Relaxed structures: MgCN2

In MgCN2, a fraction x of the Mg atoms was replaced by Cd. Every composition used one cell of 12 atoms with 3 of these sites, and the atoms and the lattice relaxed.

MgCN2 (C2/m), relaxed in LDA (Quantum ESPRESSO):
{"group": "C2/m", "cell": {"a": 5.555, "b": 3.206, "c": 5.047, "beta": 111.66}, "sites": [["C", "2d", 0, 0.5, 0.5], ["Mg", "2a", 0, 0, 0], ["N", "4i", 0.0863, 0.5, 0.7608]]}

Mg2CdC3N6 (C2/m), relaxed in LDA (Quantum ESPRESSO):
{"group": "C2/m", "cell": {"a": 5.696, "b": 9.886, "c": 5.061, "beta": 110.52}, "sites": [["C", "2d", 0, 0.5, 0.5], ["C", "4h", 0, 0.1755, 0.5], ["Cd", "2a", 0, 0, 0], ["Mg", "4g", 0, 0.3337, 0], ["N", "4i", 0.0721, 0.5, 0.7582], ["N", "8j", 0.1023, 0.1767, 0.7571]]}
